Relaxed structures: CoTi2S4

In CoTi2S4 at 2 GPa, every Co atom was replaced by Mn, Fe or Ni. Each began in the structure of CoTi2S4, and the atoms and the lattice relaxed at 2 GPa within its symmetry.

CoTi2S4 (C2/m), at 2 GPa, relaxed in PBEsol (VASP):
{"group": "C2/m", "cell": {"a": 12.223, "b": 3.296, "c": 5.673, "beta": 116.84}, "sites": [["Co", "2a", 0, 0, 0], ["S", "4i", 0.1109, 0, 0.4435], ["S", "4i", 0.1174, 0.5, 0.9569], ["Ti", "4i", 0.2434, 0.5, 0.7351]]}

MnTi2S4 (C2/m), at 2 GPa, spin-polarized, relaxed in PBEsol (VASP):
{"group": "C2/m", "cell": {"a": 12.586, "b": 3.296, "c": 5.776, "beta": 117.12}, "sites": [["Mn", "2a", 0, 0, 0], ["S", "4i", 0.1156, 0, 0.4478], ["S", "4i", 0.1207, 0.5, 0.9518], ["Ti", "4i", 0.2461, 0.5, 0.7349]]}

FeTi2S4 (C2/m), at 2 GPa, relaxed in PBEsol (VASP):
{"group": "C2/m", "cell": {"a": 12.172, "b": 3.304, "c": 5.634, "beta": 116.88}, "sites": [["Fe", "2a", 0, 0, 0], ["S", "4i", 0.1094, 0, 0.4444], ["S", "4i", 0.1147, 0.5, 0.9546], ["Ti", "4i", 0.2442, 0.5, 0.7354]]}

NiTi2S4 (C2/m), at 2 GPa, relaxed in PBEsol (VASP):
{"group": "C2/m", "cell": {"a": 12.407, "b": 3.324, "c": 5.726, "beta": 117.15}, "sites": [["Ni", "2a", 0, 0, 0], ["S", "4i", 0.1152, 0, 0.4477], ["S", "4i", 0.1203, 0.5, 0.9557], ["Ti", "4i", 0.2447, 0.5, 0.7386]]}
